Relaxed structures: Ti2Pt2InSb

Biaxial strain was applied to Ti2Pt2InSb in the (001) plane. Positive strain is tensile. Indices refer to the conventional cell of the ordered crystal (I-42d). The atoms and the rest of the lattice relaxed, so that the only stress is the imposed one.

Ti2Pt2InSb (I-42d), relaxed in HSE06 (VASP):
{"group": "I-42d", "cell": {"a": 6.159, "c": 12.369}, "sites": [["In", "4a", 0, 0, 0], ["Pt", "8d", 0.2423, 0.75, 0.625], ["Sb", "4b", 0, 0, 0.5], ["Ti", "8c", 0, 0, 0.2449]]}

Ti2Pt2InSb (I-42d), relaxed in PBEsol (VASP):
{"group": "I-42d", "cell": {"a": 6.15, "c": 12.34}, "sites": [["In", "4a", 0, 0, 0], ["Pt", "8d", 0.2438, 0.75, 0.625], ["Sb", "4b", 0, 0, 0.5], ["Ti", "8c", 0, 0, 0.2453]]}

Ti2Pt2InSb (I-42d), -1.2% biaxial strain in the (001) plane, relaxed in HSE06 (VASP):
{"group": "I-42d", "cell": {"a": 6.085, "c": 12.534}, "sites": [["In", "4a", 0, 0, 0], ["Pt", "8d", 0.2422, 0.75, 0.625], ["Sb", "4b", 0, 0, 0.5], ["Ti", "8c", 0, 0, 0.2447]]}

Ti2Pt2InSb (I-42d), -1.2% biaxial strain in the (001) plane, relaxed in PBEsol (VASP):
{"group": "I-42d", "cell": {"a": 6.076, "c": 12.512}, "sites": [["In", "4a", 0, 0, 0], ["Pt", "8d", 0.2437, 0.75, 0.625], ["Sb", "4b", 0, 0, 0.5], ["Ti", "8c", 0, 0, 0.245]]}

Ti2Pt2InSb (I-42d), -1.2% biaxial strain in the (001) plane, relaxed in r2SCAN (VASP):
{"group": "I-42d", "cell": {"a": 6.114, "c": 12.589}, "sites": [["In", "4a", 0, 0, 0], ["Pt", "8d", 0.2435, 0.75, 0.625], ["Sb", "4b", 0, 0, 0.5], ["Ti", "8c", 0, 0, 0.2448]]}

Ti2Pt2InSb (I-42d), +1.2% biaxial strain in the (001) plane, relaxed in HSE06 (VASP):
{"group": "I-42d", "cell": {"a": 6.233, "c": 12.214}, "sites": [["In", "4a", 0, 0, 0], ["Pt", "8d", 0.2425, 0.75, 0.625], ["Sb", "4b", 0, 0, 0.5], ["Ti", "8c", 0, 0, 0.2452]]}

Ti2Pt2InSb (I-42d), +1.2% biaxial strain in the (001) plane, relaxed in PBEsol (VASP):
{"group": "I-42d", "cell": {"a": 6.224, "c": 12.179}, "sites": [["In", "4a", 0, 0, 0], ["Pt", "8d", 0.244, 0.75, 0.625], ["Sb", "4b", 0, 0, 0.5], ["Ti", "8c", 0, 0, 0.2455]]}

Ti2Pt2InSb (I-42d), +1.2% biaxial strain in the (001) plane, relaxed in r2SCAN (VASP):
{"group": "I-42d", "cell": {"a": 6.263, "c": 12.262}, "sites": [["In", "4a", 0, 0, 0], ["Pt", "8d", 0.2438, 0.75, 0.625], ["Sb", "4b", 0, 0, 0.5], ["Ti", "8c", 0, 0, 0.2453]]}

Ti2Pt2InSb (I-42d), +2.4% biaxial strain in the (001) plane, relaxed in HSE06 (VASP):
{"group": "I-42d", "cell": {"a": 6.306, "c": 12.071}, "sites": [["In", "4a", 0, 0, 0], ["Pt", "8d", 0.2427, 0.75, 0.625], ["Sb", "4b", 0, 0, 0.5], ["Ti", "8c", 0, 0, 0.2455]]}

Ti2Pt2InSb (I-42d), +2.4% biaxial strain in the (001) plane, relaxed in PBEsol (VASP):
{"group": "I-42d", "cell": {"a": 6.297, "c": 12.028}, "sites": [["In", "4a", 0, 0, 0], ["Pt", "8d", 0.2443, 0.75, 0.625], ["Sb", "4b", 0, 0, 0.5], ["Ti", "8c", 0, 0, 0.2458]]}

Ti2Pt2InSb (I-42d), +2.4% biaxial strain in the (001) plane, relaxed in r2SCAN (VASP):
{"group": "I-42d", "cell": {"a": 6.337, "c": 12.114}, "sites": [["In", "4a", 0, 0, 0], ["Pt", "8d", 0.2441, 0.75, 0.625], ["Sb", "4b", 0, 0, 0.5], ["Ti", "8c", 0, 0, 0.2456]]}

Ti2Pt2InSb (I-42d), +2.4% biaxial strain in the (001) plane, other dimensions held, relaxed in HSE06 (VASP):
{"group": "I-42d", "cell": {"a": 6.306, "c": 12.368}, "sites": [["In", "4a", 0, 0, 0], ["Pt", "8d", 0.2426, 0.75, 0.625], ["Sb", "4b", 0, 0, 0.5], ["Ti", "8c", 0, 0, 0.245]]}

Ti2Pt2InSb (I-42d), +2.4% biaxial strain in the (001) plane, other dimensions held, relaxed in PBEsol (VASP):
{"group": "I-42d", "cell": {"a": 6.297, "c": 12.34}, "sites": [["In", "4a", 0, 0, 0], ["Pt", "8d", 0.2442, 0.75, 0.625], ["Sb", "4b", 0, 0, 0.5], ["Ti", "8c", 0, 0, 0.2453]]}

Ti2Pt2InSb (I-42d), +2.4% biaxial strain in the (001) plane, other dimensions held, relaxed in r2SCAN (VASP):
{"group": "I-42d", "cell": {"a": 6.337, "c": 12.421}, "sites": [["In", "4a", 0, 0, 0], ["Pt", "8d", 0.2441, 0.75, 0.625], ["Sb", "4b", 0, 0, 0.5], ["Ti", "8c", 0, 0, 0.245]]}
